Relaxed structures: K2CN2

In K2CN2, every N atom was replaced by P or As. Each began in the structure of K2CN2, and the atoms and the lattice relaxed within its symmetry.

K2CN2 (C2/m), relaxed in HSE06 (our DFT code):
{"group": "C2/m", "cell": {"a": 5.793, "b": 5.734, "c": 5.828, "beta": 109.25}, "sites": [["C", "2a", 0, 0, 0], ["K", "4i", 0.1765, 0.5, 0.2902], ["N", "4i", 0.156, 0, 0.2035]]}

K2CN2 (C2/m), relaxed in PBEsol (Quantum ESPRESSO):
{"group": "C2/m", "cell": {"a": 5.716, "b": 5.627, "c": 5.726, "beta": 108.45}, "sites": [["C", "2a", 0, 0, 0], ["K", "4i", 0.1771, 0.5, 0.2889], ["N", "4i", 0.1621, 0, 0.2048]]}

K2CN2 (C2/m), relaxed in optB86b-vdW (VASP):
{"group": "C2/m", "cell": {"a": 5.749, "b": 5.652, "c": 5.757, "beta": 108.56}, "sites": [["C", "2a", 0, 0, 0], ["K", "4i", 0.1764, 0.5, 0.2886], ["N", "4i", 0.1617, 0, 0.2043]]}

K2CN2 (C2/m), relaxed in LAK (VASP):
{"group": "C2/m", "cell": {"a": 5.773, "b": 5.681, "c": 5.742, "beta": 108.65}, "sites": [["C", "2a", 0, 0, 0], ["K", "4i", 0.1745, 0.5, 0.2876], ["N", "4i", 0.1604, 0, 0.2042]]}

K2CN2 (C2/m), relaxed in optB88-vdW (CP2K):
{"group": "C2/m", "cell": {"a": 5.758, "b": 5.661, "c": 5.783, "beta": 108.6}, "sites": [["C", "2a", 0, 0, 0], ["K", "4i", 0.1762, 0.5, 0.2885], ["N", "4i", 0.1608, 0, 0.2054]]}

K2CP2 (C2/m), unstable to distortion according to a learned potential, relaxed in PBEsol (Quantum ESPRESSO):
{"group": "C2/m", "cell": {"a": 6.743, "b": 6.589, "c": 6.566, "beta": 107.05}, "sites": [["C", "2a", 0, 0, 0], ["K", "4i", 0.2067, 0.5, 0.2578], ["P", "4i", 0.197, 0, 0.2201]]}

K2CP2 (C2/m), unstable to distortion according to a learned potential, relaxed in r2SCAN (our DFT code):
{"group": "C2/m", "cell": {"a": 6.835, "b": 6.707, "c": 6.649, "beta": 107.12}, "sites": [["C", "2a", 0, 0, 0], ["K", "4i", 0.2056, 0.5, 0.2571], ["P", "4i", 0.1928, 0, 0.2179]]}

K2CP2 (C2/m), unstable to distortion according to a learned potential, relaxed in optB86b-vdW (VASP):
{"group": "C2/m", "cell": {"a": 6.77, "b": 6.623, "c": 6.618, "beta": 107.95}, "sites": [["C", "2a", 0, 0, 0], ["K", "4i", 0.2071, 0.5, 0.2567], ["P", "4i", 0.1988, 0, 0.2212]]}

K2CP2 (C2/m), unstable to distortion according to a learned potential, relaxed in LAK (VASP):
{"group": "C2/m", "cell": {"a": 6.798, "b": 6.692, "c": 6.635, "beta": 107.49}, "sites": [["C", "2a", 0, 0, 0], ["K", "4i", 0.2056, 0.5, 0.26], ["P", "4i", 0.1951, 0, 0.2182]]}

K2CP2 (C2/m), unstable to distortion according to a learned potential, relaxed in optB88-vdW (CP2K):
{"group": "C2/m", "cell": {"a": 6.788, "b": 6.619, "c": 6.638, "beta": 108.34}, "sites": [["C", "2a", 0, 0, 0], ["K", "4i", 0.2077, 0.5, 0.2567], ["P", "4i", 0.1995, 0, 0.2222]]}

K2CAs2 (C2/m), unstable to distortion according to a learned potential, relaxed in PBEsol (Quantum ESPRESSO):
{"group": "C2/m", "cell": {"a": 6.932, "b": 6.749, "c": 6.788, "beta": 108.76}, "sites": [["As", "4i", 0.2128, 0, 0.2321], ["C", "2a", 0, 0, 0], ["K", "4i", 0.2172, 0.5, 0.2516]]}

K2CAs2 (C2/m), unstable to distortion according to a learned potential, relaxed in r2SCAN (our DFT code):
{"group": "C2/m", "cell": {"a": 7.008, "b": 6.869, "c": 6.843, "beta": 107.72}, "sites": [["As", "4i", 0.2039, 0, 0.2268], ["C", "2a", 0, 0, 0], ["K", "4i", 0.2124, 0.5, 0.2527]]}

K2CAs2 (C2/m), unstable to distortion according to a learned potential, relaxed in optB86b-vdW (VASP):
{"group": "C2/m", "cell": {"a": 6.961, "b": 6.786, "c": 6.839, "beta": 109.45}, "sites": [["As", "4i", 0.2144, 0, 0.2333], ["C", "2a", 0, 0, 0], ["K", "4i", 0.2172, 0.5, 0.2506]]}

K2CAs2 (C2/m), unstable to distortion according to a learned potential, relaxed in LAK (VASP):
{"group": "C2/m", "cell": {"a": 7.012, "b": 6.893, "c": 6.864, "beta": 108.18}, "sites": [["As", "4i", 0.2072, 0, 0.2284], ["C", "2a", 0, 0, 0], ["K", "4i", 0.2138, 0.5, 0.2546]]}

K2CAs2 (C2/m), unstable to distortion according to a learned potential, relaxed in optB88-vdW (CP2K):
{"group": "C2/m", "cell": {"a": 6.992, "b": 6.788, "c": 6.878, "beta": 110.34}, "sites": [["As", "4i", 0.2167, 0, 0.2346], ["C", "2a", 0, 0, 0], ["K", "4i", 0.2193, 0.5, 0.25]]}
